Relaxed structures: Mg3PtGa3Ge2

In Mg3PtGa3Ge2, every Mg atom was replaced by Ag or Cd. Each began in the structure of Mg3PtGa3Ge2, and the atoms and the lattice relaxed within its symmetry.

Mg3PtGa3Ge2 (P-62m), relaxed in PBEsol (VASP):
{"group": "P-62m", "cell": {"a": 6.75, "c": 3.995}, "sites": [["Ga", "3g", 0, 0.2463, 0.5], ["Ge", "2d", "1/3", "2/3", 0.5], ["Mg", "3f", 0, 0.5995, 0], ["Pt", "1a", 0, 0, 0]]}

Mg3PtGa3Ge2 (P-62m), relaxed in r2SCAN+rVV10 (VASP):
{"group": "P-62m", "cell": {"a": 6.748, "c": 3.98}, "sites": [["Ga", "3g", 0, 0.2478, 0.5], ["Ge", "2d", "1/3", "2/3", 0.5], ["Mg", "3f", 0, 0.6008, 0], ["Pt", "1a", 0, 0, 0]]}

Mg3PtGa3Ge2 (P-62m), relaxed in SCAN+rVV10 (VASP):
{"group": "P-62m", "cell": {"a": 6.698, "c": 3.98}, "sites": [["Ga", "3g", 0, 0.244, 0.5], ["Ge", "2d", "1/3", "2/3", 0.5], ["Mg", "3f", 0, 0.5996, 0], ["Pt", "1a", 0, 0, 0]]}

Ag3PtGa3Ge2 (P-62m), unstable to distortion according to a learned potential, relaxed in PBEsol (VASP):
{"group": "P-62m", "cell": {"a": 7.345, "c": 3.309}, "sites": [["Ag", "3f", 0, 0.6167, 0], ["Ga", "3g", 0, 0.2672, 0.5], ["Ge", "2d", "1/3", "2/3", 0.5], ["Pt", "1a", 0, 0, 0]]}

Ag3PtGa3Ge2 (P-62m), unstable to distortion according to a learned potential, relaxed in SCAN+rVV10 (VASP):
{"group": "P-62m", "cell": {"a": 7.284, "c": 3.366}, "sites": [["Ag", "3f", 0, 0.6128, 0], ["Ga", "3g", 0, 0.2603, 0.5], ["Ge", "2d", "1/3", "2/3", 0.5], ["Pt", "1a", 0, 0, 0]]}

Cd3PtGa3Ge2 (P-62m), relaxed in PBEsol (VASP):
{"group": "P-62m", "cell": {"a": 7.045, "c": 3.932}, "sites": [["Cd", "3f", 0, 0.6063, 0], ["Ga", "3g", 0, 0.2485, 0.5], ["Ge", "2d", "1/3", "2/3", 0.5], ["Pt", "1a", 0, 0, 0]]}

Cd3PtGa3Ge2 (P-62m), relaxed in r2SCAN+rVV10 (VASP):
{"group": "P-62m", "cell": {"a": 6.957, "c": 4.043}, "sites": [["Cd", "3f", 0, 0.6027, 0], ["Ga", "3g", 0, 0.2468, 0.5], ["Ge", "2d", "1/3", "2/3", 0.5], ["Pt", "1a", 0, 0, 0]]}

Cd3PtGa3Ge2 (P-62m), relaxed in SCAN+rVV10 (VASP):
{"group": "P-62m", "cell": {"a": 7.032, "c": 3.905}, "sites": [["Cd", "3f", 0, 0.6062, 0], ["Ga", "3g", 0, 0.2432, 0.5], ["Ge", "2d", "1/3", "2/3", 0.5], ["Pt", "1a", 0, 0, 0]]}

Cd3PtGa3Ge2 (P-62m), held on the lattice of Mg3PtGa3Ge2, relaxed in r2SCAN (VASP):
{"group": "P-62m", "cell": {"a": 6.754, "c": 4.0}, "sites": [["Cd", "3f", 0, 0.5966, 0], ["Ga", "3g", 0, 0.2481, 0.5], ["Ge", "2d", "1/3", "2/3", 0.5], ["Pt", "1a", 0, 0, 0]]}

Cd3PtGa3Ge2 (P-62m), held on the lattice of Mg3PtGa3Ge2, relaxed in PBEsol (VASP):
{"group": "P-62m", "cell": {"a": 6.749, "c": 3.995}, "sites": [["Cd", "3f", 0, 0.5959, 0], ["Ga", "3g", 0, 0.2474, 0.5], ["Ge", "2d", "1/3", "2/3", 0.5], ["Pt", "1a", 0, 0, 0]]}

Cd3PtGa3Ge2 (P-62m), held on the lattice of Mg3PtGa3Ge2, relaxed in SCAN+rVV10 (VASP):
{"group": "P-62m", "cell": {"a": 6.698, "c": 3.98}, "sites": [["Cd", "3f", 0, 0.5944, 0], ["Ga", "3g", 0, 0.2444, 0.5], ["Ge", "2d", "1/3", "2/3", 0.5], ["Pt", "1a", 0, 0, 0]]}
